Relaxed structures: In4P3As

In In4P3As, one As atom in 6 (site 1 of 2) was replaced by Si or S. All runs used one cell of 48 atoms, in which the atoms and the lattice relaxed.

In4P3As (P3m1), relaxed in r2SCAN+D4:
{"group": "P3m1", "cell": {"a": 4.189, "c": 27.535}, "sites": [["As", "1b", "1/3", "2/3", 0.0915], ["As", "1b", "1/3", "2/3", 0.3448], ["In", "1b", "1/3", "2/3", 0.2492], ["In", "1b", "1/3", "2/3", 0.5025], ["In", "1b", "1/3", "2/3", 0.7493], ["In", "1b", "1/3", "2/3", 0.9959], ["In", "1c", "2/3", "1/3", 0.1261], ["In", "1c", "2/3", "1/3", 0.3793], ["In", "1c", "2/3", "1/3", 0.6259], ["In", "1c", "2/3", "1/3", 0.8726], ["P", "1b", "1/3", "2/3", 0.5954], ["P", "1b", "1/3", "2/3", 0.8422], ["P", "1c", "2/3", "1/3", 0.2188], ["P", "1c", "2/3", "1/3", 0.4721], ["P", "1c", "2/3", "1/3", 0.7188], ["P", "1c", "2/3", "1/3", 0.9655]]}

Si substituting for As (site 1 of 2) in In4P3As (P3m1), 1 in 6, relaxed in r2SCAN:
{"group": "P31m", "cell": {"a": 7.263, "c": 27.713}, "sites": [["As", "1a", 0, 0, 0.345], ["As", "2b", "1/3", "2/3", 0.0915], ["As", "2b", "1/3", "2/3", 0.3452], ["In", "1a", 0, 0, 0.2496], ["In", "1a", 0, 0, 0.5028], ["In", "1a", 0, 0, 0.7493], ["In", "1a", 0, 0, 0.9973], ["In", "2b", "1/3", "2/3", 0.2499], ["In", "2b", "1/3", "2/3", 0.5028], ["In", "2b", "1/3", "2/3", 0.749], ["In", "2b", "1/3", "2/3", 0.9953], ["In", "3c", 0, 0.6661, 0.8723], ["In", "3c", 0, 0.6667, 0.626], ["In", "3c", 0, 0.6669, 0.3798], ["In", "3c", 0, 0.6753, 0.1267], ["P", "1a", 0, 0, 0.5953], ["P", "1a", 0, 0, 0.8418], ["P", "2b", "1/3", "2/3", 0.5953], ["P", "2b", "1/3", "2/3", 0.8415], ["P", "3c", 0, 0.6656, 0.2191], ["P", "3c", 0, 0.6667, 0.4722], ["P", "3c", 0, 0.6668, 0.7185], ["P", "3c", 0, 0.6673, 0.9648], ["Si", "1a", 0, 0, 0.0901]]}

Si substituting for As (site 1 of 2) in In4P3As (P3m1), 1 in 6, relaxed in PBEsol:
{"group": "P31m", "cell": {"a": 7.228, "c": 27.582}, "sites": [["As", "1a", 0, 0, 0.3449], ["As", "2b", "1/3", "2/3", 0.0914], ["As", "2b", "1/3", "2/3", 0.3452], ["In", "1a", 0, 0, 0.2494], ["In", "1a", 0, 0, 0.503], ["In", "1a", 0, 0, 0.7493], ["In", "1a", 0, 0, 0.997], ["In", "2b", "1/3", "2/3", 0.2498], ["In", "2b", "1/3", "2/3", 0.503], ["In", "2b", "1/3", "2/3", 0.749], ["In", "2b", "1/3", "2/3", 0.9952], ["In", "3c", 0, 0.666, 0.8722], ["In", "3c", 0, 0.6668, 0.626], ["In", "3c", 0, 0.6669, 0.3801], ["In", "3c", 0, 0.6755, 0.1266], ["P", "1a", 0, 0, 0.5954], ["P", "1a", 0, 0, 0.8418], ["P", "2b", "1/3", "2/3", 0.5955], ["P", "2b", "1/3", "2/3", 0.8414], ["P", "3c", 0, 0.6656, 0.219], ["P", "3c", 0, 0.6667, 0.4724], ["P", "3c", 0, 0.6669, 0.7185], ["P", "3c", 0, 0.6673, 0.9647], ["Si", "1a", 0, 0, 0.0898]]}

Si substituting for As (site 1 of 2) in In4P3As (P3m1), 1 in 6, relaxed in r2SCAN+D4:
{"group": "P31m", "cell": {"a": 7.238, "c": 27.627}, "sites": [["As", "1a", 0, 0, 0.3449], ["As", "2b", "1/3", "2/3", 0.0915], ["As", "2b", "1/3", "2/3", 0.3451], ["In", "1a", 0, 0, 0.2495], ["In", "1a", 0, 0, 0.5029], ["In", "1a", 0, 0, 0.7493], ["In", "1a", 0, 0, 0.9973], ["In", "2b", "1/3", "2/3", 0.2499], ["In", "2b", "1/3", "2/3", 0.5029], ["In", "2b", "1/3", "2/3", 0.749], ["In", "2b", "1/3", "2/3", 0.9953], ["In", "3c", 0, 0.6661, 0.8723], ["In", "3c", 0, 0.6667, 0.626], ["In", "3c", 0, 0.6669, 0.3799], ["In", "3c", 0, 0.6754, 0.1266], ["P", "1a", 0, 0, 0.5953], ["P", "1a", 0, 0, 0.8418], ["P", "2b", "1/3", "2/3", 0.5953], ["P", "2b", "1/3", "2/3", 0.8415], ["P", "3c", 0, 0.6656, 0.2191], ["P", "3c", 0, 0.6667, 0.4722], ["P", "3c", 0, 0.6669, 0.7185], ["P", "3c", 0, 0.6673, 0.9648], ["Si", "1a", 0, 0, 0.09]]}

S substituting for As (site 1 of 2) in In4P3As (P3m1), 1 in 6, relaxed in r2SCAN:
{"group": "P31m", "cell": {"a": 7.294, "c": 27.567}, "sites": [["As", "1a", 0, 0, 0.3458], ["As", "2b", "1/3", "2/3", 0.0908], ["As", "2b", "1/3", "2/3", 0.3447], ["In", "1a", 0, 0, 0.2505], ["In", "1a", 0, 0, 0.5026], ["In", "1a", 0, 0, 0.7487], ["In", "1a", 0, 0, 0.9941], ["In", "2b", "1/3", "2/3", 0.249], ["In", "2b", "1/3", "2/3", 0.5028], ["In", "2b", "1/3", "2/3", 0.7489], ["In", "2b", "1/3", "2/3", 0.9944], ["In", "3c", 0, 0.6653, 0.1267], ["In", "3c", 0, 0.6657, 0.3797], ["In", "3c", 0, 0.6667, 0.6258], ["In", "3c", 0, 0.6671, 0.8719], ["P", "1a", 0, 0, 0.5958], ["P", "1a", 0, 0, 0.8422], ["P", "2b", "1/3", "2/3", 0.5959], ["P", "2b", "1/3", "2/3", 0.8425], ["P", "3c", 0, 0.6664, 0.4725], ["P", "3c", 0, 0.6666, 0.7191], ["P", "3c", 0, 0.6667, 0.9657], ["P", "3c", 0, 0.6688, 0.2189], ["S", "1a", 0, 0, 0.0919]]}

S substituting for As (site 1 of 2) in In4P3As (P3m1), 1 in 6, relaxed in PBEsol:
{"group": "P31m", "cell": {"a": 7.261, "c": 27.418}, "sites": [["As", "1a", 0, 0, 0.346], ["As", "2b", "1/3", "2/3", 0.0906], ["As", "2b", "1/3", "2/3", 0.3446], ["In", "1a", 0, 0, 0.2506], ["In", "1a", 0, 0, 0.5026], ["In", "1a", 0, 0, 0.7486], ["In", "1a", 0, 0, 0.9941], ["In", "2b", "1/3", "2/3", 0.2488], ["In", "2b", "1/3", "2/3", 0.5029], ["In", "2b", "1/3", "2/3", 0.749], ["In", "2b", "1/3", "2/3", 0.9941], ["In", "3c", 0, 0.6654, 0.3799], ["In", "3c", 0, 0.6661, 0.1267], ["In", "3c", 0, 0.6667, 0.6258], ["In", "3c", 0, 0.6673, 0.8717], ["P", "1a", 0, 0, 0.5959], ["P", "1a", 0, 0, 0.8421], ["P", "2b", "1/3", "2/3", 0.596], ["P", "2b", "1/3", "2/3", 0.8425], ["P", "3c", 0, 0.6663, 0.4727], ["P", "3c", 0, 0.6665, 0.7191], ["P", "3c", 0, 0.6668, 0.9656], ["P", "3c", 0, 0.6691, 0.219], ["S", "1a", 0, 0, 0.0917]]}

S substituting for As (site 1 of 2) in In4P3As (P3m1), 1 in 6, relaxed in r2SCAN+D4:
{"group": "P31m", "cell": {"a": 7.269, "c": 27.473}, "sites": [["As", "1a", 0, 0, 0.3458], ["As", "2b", "1/3", "2/3", 0.0907], ["As", "2b", "1/3", "2/3", 0.3446], ["In", "1a", 0, 0, 0.2505], ["In", "1a", 0, 0, 0.5026], ["In", "1a", 0, 0, 0.7487], ["In", "1a", 0, 0, 0.9942], ["In", "2b", "1/3", "2/3", 0.249], ["In", "2b", "1/3", "2/3", 0.5028], ["In", "2b", "1/3", "2/3", 0.749], ["In", "2b", "1/3", "2/3", 0.9944], ["In", "3c", 0, 0.6654, 0.1266], ["In", "3c", 0, 0.6657, 0.3797], ["In", "3c", 0, 0.6667, 0.6258], ["In", "3c", 0, 0.6672, 0.8719], ["P", "1a", 0, 0, 0.5958], ["P", "1a", 0, 0, 0.8422], ["P", "2b", "1/3", "2/3", 0.5959], ["P", "2b", "1/3", "2/3", 0.8425], ["P", "3c", 0, 0.6664, 0.4725], ["P", "3c", 0, 0.6665, 0.7191], ["P", "3c", 0, 0.6668, 0.9657], ["P", "3c", 0, 0.6688, 0.2189], ["S", "1a", 0, 0, 0.0918]]}
